Hf5TaAg2 (P-4m2)

This crystal was derived from Ta3Pd (Pm-3n) by replacing Pd by Ag, then replacing 83.3% of the Ta by Hf in an ordered pattern.

The DFT code relaxed the cell in r2SCAN, with the DFT code's soft PAW datasets, plane waves to 500 eV, Gaussian smearing of 0.1 eV. That geometry also served for the hybrid HSE06. A copy was also relaxed with PBEsol and the machine-learned potential PET-OMAD-S.

Computing times, on virtual CPUs of a shared AMD EPYC server
Method | k-points | One run
r2SCAN | 8×8×8 | 2.7 min on 1 CPU
PBEsol | 8×8×8 | 1.8 min on 1 CPU
r2SCAN+SOC | 8×8×8 | 2.3 min on 4 CPUs
HSE06 | 7×7×7 | 1.8 min on 12 CPUs
PET-OMAD-S | n/a | under 1 s on 1 CPU
One run is the wall time to compute the 8-atom cell from scratch, at fixed geometry with those k-points, plus any analysis of its bands, orbitals and charges, which differs between methods.

HSE06 tends to make a metal's bands too wide and its moments too large, so a GGA is often nearer to measurement. The density of states is a broadened average over interpolated bands, and can be 20% or more from the value at the Fermi level itself.

data_Hf5TaAg2
_symmetry_space_group_name_H-M 'P-4m2'
_symmetry_Int_Tables_number 115
_cell_length_a 5.433
_cell_length_b 5.433
_cell_length_c 5.401
_cell_angle_alpha 90
_cell_angle_beta 90
_cell_angle_gamma 90
loop_
_atom_site_label
_atom_site_fract_x
_atom_site_fract_y
_atom_site_fract_z
Ag1 0 0.5 0.2529
Hf1 0.2522 0 0.2436
Hf2 0.5 0.5 0.5
Ta1 0.5 0.5 0

Method | Formation energy (eV/atom) | Volume per atom (Å³) | Bulk modulus (GPa) | Density of states within 0.4 eV of E_F (states/eV per atom)
r2SCAN | 0.101 | 19.93 | n/a | 0.86
HSE06 | n/a | n/a | n/a | 0.69
PBEsol | 0.042 | 19.40 | n/a | 0.91
PET-OMAD-S | 0.094 | 19.54 | 121 | n/a

It has no band gap in r2SCAN, and the states at the Fermi level are mainly Hf d. It has none in HSE06 either.

At 0 K, PET-OMAD-S finds no imaginary vibration in a supercell of 64 atoms. In r2SCAN it is unstable against its elements.